Relaxed structures: Ga4PAs2Sb

In Ga4PAs2Sb, one Sb atom in 4 was replaced by Ge or Te. All runs used one cell of 32 atoms, in which the atoms and the lattice relaxed.

Ge substituting for Sb in Ga4PAs2Sb (R3m), 1 in 4, spin-polarized, relaxed in PBEsol (Quantum ESPRESSO):
{"group": "R3m", "cell": {"a": 8.012, "c": 39.718}, "sites": [["As", "3a", 0, 0, 0.06], ["As", "3a", 0, 0, 0.3111], ["As", "9b", 0.0002, 0.5001, 0.3113], ["As", "9b", 0.1687, 0.3375, 0.3936], ["Ga", "3a", 0, 0, 0.249], ["Ga", "3a", 0, 0, 0.5059], ["Ga", "3a", 0, 0, 0.7508], ["Ga", "3a", 0, 0, 0.9984], ["Ga", "9b", 0.0216, 0.5108, 0.5054], ["Ga", "9b", 0.1668, 0.3335, 0.3319], ["Ga", "9b", 0.167, 0.334, 0.583], ["Ga", "9b", 0.1677, 0.3354, 0.08], ["Ge", "3a", 0, 0, 0.8124], ["P", "3a", 0, 0, 0.5648], ["P", "9b", 0.001, 0.5005, 0.5644], ["Sb", "9b", 0.005, 0.5025, 0.8129]]}

Te substituting for Sb in Ga4PAs2Sb (R3m), 1 in 4, relaxed in PBEsol (Quantum ESPRESSO):
{"group": "R3m", "cell": {"a": 8.129, "c": 39.717}, "sites": [["As", "3a", 0, 0, 0.0599], ["As", "3a", 0, 0, 0.3114], ["As", "9b", 0.0027, 0.5014, 0.0601], ["As", "9b", 0.1667, 0.3333, 0.6449], ["Ga", "3a", 0, 0, 0.2493], ["Ga", "3a", 0, 0, 0.5071], ["Ga", "3a", 0, 0, 0.7433], ["Ga", "3a", 0, 0, 0.9978], ["Ga", "9b", 0.0008, 0.5004, 0.2496], ["Ga", "9b", 0.0018, 0.5009, 0.7461], ["Ga", "9b", 0.1667, 0.3333, 0.3312], ["Ga", "9b", 0.1722, 0.3445, 0.8403], ["P", "3a", 0, 0, 0.5659], ["P", "9b", 0.0013, 0.5007, 0.5657], ["Sb", "9b", 0.1688, 0.3376, 0.1461], ["Te", "3a", 0, 0, 0.8131]]}
